Relaxed structures: Tc

Films of Tc with (10-10) faces were cut to different thicknesses. Each has the bulk's composition, and bare surfaces. The in-plane lattice was held at the bulk's, and all atoms relaxed.

Tc (P63/mmc), relaxed in vdW-DF (SIESTA):
{"group": "P6_3/mmc", "cell": {"a": 2.788, "c": 4.453}, "sites": [["Tc", "2c", "1/3", "2/3", 0.25]]}

The (10-10) surface of Tc (P63/mmc), 4.7 Å film, relaxed in PBEsol (VASP):
4
Lattice="2.7224 0 0 0 4.3548 0 0 0 16.1429" pbc="T T F"
Tc 1.361 3.266 6.629
Tc 0 1.089 7.328
Tc 0 3.266 8.815
Tc 1.361 1.089 9.514

The (10-10) surface of Tc (P63/mmc), 4.7 Å film, relaxed in vdW-DF (SIESTA):
4
Lattice="2.7878 0 0 0 4.4528 0 0 0 16.1429" pbc="T T F"
Tc 1.394 3.34 6.593
Tc 0 1.113 7.305
Tc 0 3.34 8.838
Tc 1.394 1.113 9.55

The (10-10) surface of Tc (P63/mmc), 7.1 Å film, relaxed in PBEsol (VASP):
6
Lattice="2.7224 0 0 0 4.3548 0 0 0 18.5001" pbc="T T F"
Tc 1.361 3.266 6.601
Tc 0 1.089 7.303
Tc 0 3.266 8.841
Tc 1.361 1.089 9.659
Tc 1.361 3.266 11.197
Tc 0 1.089 11.899

The (10-10) surface of Tc (P63/mmc), 7.1 Å film, relaxed in vdW-DF (SIESTA):
6
Lattice="2.7878 0 0 0 4.4528 0 0 0 18.5001" pbc="T T F"
Tc 1.394 3.34 6.531
Tc 0 1.113 7.261
Tc 0 3.34 8.836
Tc 1.394 1.113 9.664
Tc 1.394 3.34 11.239
Tc 0 1.113 11.969

The (10-10) surface of Tc (P63/mmc), 9.4 Å film, relaxed in PBEsol (VASP):
8
Lattice="2.7224 0 0 0 4.3548 0 0 0 20.8573" pbc="T T F"
Tc 1.361 3.266 6.613
Tc 0 1.089 7.311
Tc 0 3.266 8.837
Tc 1.361 1.089 9.621
Tc 1.361 3.266 11.236
Tc 0 1.089 12.021
Tc 0 3.266 13.546
Tc 1.361 1.089 14.244

The (10-10) surface of Tc (P63/mmc), 9.4 Å film, relaxed in vdW-DF (SIESTA):
8
Lattice="2.7878 0 0 0 4.4528 0 0 0 20.8573" pbc="T T F"
Tc 1.394 3.34 6.519
Tc 0 1.113 7.239
Tc 0 3.34 8.801
Tc 1.394 1.113 9.6
Tc 1.394 3.34 11.258
Tc 0 1.113 12.057
Tc 0 3.34 13.619
Tc 1.394 1.113 14.338

The (10-10) surface of Tc (P63/mmc), 11.8 Å film, relaxed in PBEsol (VASP):
10
Lattice="2.7224 0 0 0 4.3548 0 0 0 23.2145" pbc="T T F"
Tc 1.361 3.266 6.619
Tc 0 1.089 7.314
Tc 0 3.266 8.846
Tc 1.361 1.089 9.622
Tc 1.361 3.266 11.222
Tc 0 1.089 11.992
Tc 0 3.266 13.592
Tc 1.361 1.089 14.368
Tc 1.361 3.266 15.9
Tc 0 1.089 16.596

The (10-10) surface of Tc (P63/mmc), 11.8 Å film, relaxed in vdW-DF (SIESTA):
10
Lattice="2.7878 0 0 0 4.4528 0 0 0 23.2145" pbc="T T F"
Tc 1.394 3.34 6.498
Tc 0 1.113 7.216
Tc 0 3.34 8.784
Tc 1.394 1.113 9.574
Tc 1.394 3.34 11.215
Tc 0 1.113 11.999
Tc 0 3.34 13.64
Tc 1.394 1.113 14.431
Tc 1.394 3.34 15.999
Tc 0 1.113 16.717
